Relaxed structures: VPtNi

A uniaxial stress strained VPtNi along [100]. Positive strain is tensile. Indices refer to the conventional cell of the ordered crystal (Imm2). The atoms and the rest of the lattice relaxed, so that the only stress is the imposed one.

VPtNi (Imm2), -2% uniaxial strain along [100], relaxed in PBEsol (VASP):
{"group": "Imm2", "cell": {"a": 2.599, "b": 3.664, "c": 7.9}, "sites": [["Ni", "2a", 0, 0, 0.6625], ["Pt", "2a", 0, 0, 0.3335], ["V", "2a", 0, 0, 0.004]]}

VPtNi (Imm2), -1% uniaxial strain along [100], relaxed in PBEsol (VASP):
{"group": "Imm2", "cell": {"a": 2.626, "b": 3.64, "c": 7.907}, "sites": [["Ni", "2a", 0, 0, 0.6622], ["Pt", "2a", 0, 0, 0.3336], ["V", "2a", 0, 0, 0.0043]]}

VPtNi (Imm2), +1% uniaxial strain along [100], relaxed in PBEsol (VASP):
{"group": "Imm2", "cell": {"a": 2.679, "b": 3.59, "c": 7.921}, "sites": [["Ni", "2a", 0, 0, 0.6614], ["Pt", "2a", 0, 0, 0.3337], ["V", "2a", 0, 0, 0.0049]]}

VPtNi (Imm2), +2% uniaxial strain along [100], relaxed in PBEsol (VASP):
{"group": "Imm2", "cell": {"a": 2.705, "b": 3.563, "c": 7.929}, "sites": [["Ni", "2a", 0, 0, 0.6609], ["Pt", "2a", 0, 0, 0.3337], ["V", "2a", 0, 0, 0.0053]]}

VPtNi (Imm2), +2% uniaxial strain along [100], other dimensions held, relaxed in PBEsol (VASP):
{"group": "Imm2", "cell": {"a": 2.705, "b": 3.616, "c": 7.914}, "sites": [["Ni", "2a", 0, 0, 0.6619], ["Pt", "2a", 0, 0, 0.3337], ["V", "2a", 0, 0, 0.0044]]}
